Tetragonal ZrRu4Si3 from first principles

ZrRu4Si3 was built from ZrRu4Al3 (P4/mmm) by replacing Al by Si.

Method
r2SCAN: meta-GGA DFT (our DFT code), gave the structure
HSE06: hybrid DFT (our DFT code), relaxed for itself
PBEsol: plane-wave DFT (our DFT code), relaxed for itself

Computing times, on virtual CPUs of a shared AMD EPYC server
Method | k-points | One run
r2SCAN (our DFT code) | 9×9×6 | 38 s on 1 CPU
PBEsol (our DFT code) | 9×9×6 | 28 s on 1 CPU
TM (VASP) | 9×9×6 | not given
r2SCAN+rVV10 (our DFT code) | 9×9×6 | 68 s on 2 CPUs
HSE06 (our DFT code) | 7×7×5 | 32 s on 4 CPUs
PBEsol+DMFT (w2dynamics) | 10×10×8 | not given
One run is the wall time to compute the 8-atom cell from scratch, at fixed geometry with those k-points, plus any analysis of its bands, orbitals and charges, which differs between methods. DMFT's k-points and times are for primitive cells, which can have fewer atoms, and one run covers its bands and all the iterations of its loop.

The resistivity is only the part that phonons cause in a perfect, ordered crystal, by the Boltzmann equation with harmonic phonons and no thermal expansion. In tests, half of 74 compounds measured 1.1 to 2 times r2SCAN's value, or 1.2 to 2.1 times PBEsol's, in part from their defects. A quarter measured more, carbides often several times as much, and a few about a third less than was computed. The mean over directions is the inverse of the mean conductivity, and is near a polycrystal's value. HSE06 tends to make a metal's bands too wide and its moments too large, so a GGA is often nearer to measurement.

Properties
Property | Method and value
Formation energy (eV/atom) | r2SCAN gives −0.717, HSE06 gives −0.904, PBEsol gives −0.733
Volume per atom (Å³) | r2SCAN gives 13.51, HSE06 gives 13.32, PBEsol gives 13.39
Resistivity from phonons at 300 K (mean over directions), in μΩ cm | r2SCAN gives 30.7, PBEsol gives 29.2
Bulk modulus (GPa) | HSE06 gives 269, PBEsol gives 256

It has no band gap in r2SCAN, and the states at the Fermi level are mainly Ru d. It has none in HSE06 either. Dynamical mean-field theory (PBEsol+DMFT in w2dynamics; U = 4.7 eV and J = 0.62 eV on Ru d) describes the paramagnet at 600 K. Such results depend on U and J. The paramagnet is a Fermi liquid. It has a mass enhancement of 1.1 and no large unscreened d moment.

Stability
At 0 K, r2SCAN finds no imaginary vibration in a supercell of 144 atoms.

Structure
The crystal is tetragonal (P4/mmm). Its primitive cell in extended XYZ format, in Å:
8
Lattice="4.2154 0 0 0 4.2154 0 0 0 6.0825" pbc="T T T"
Si 0 0 3.041
Si 2.108 2.108 0
Si 2.108 2.108 3.041
Zr 0 0 0
Ru 0 2.108 1.638
Ru 0 2.108 4.445
Ru 2.108 0 1.638
Ru 2.108 0 4.445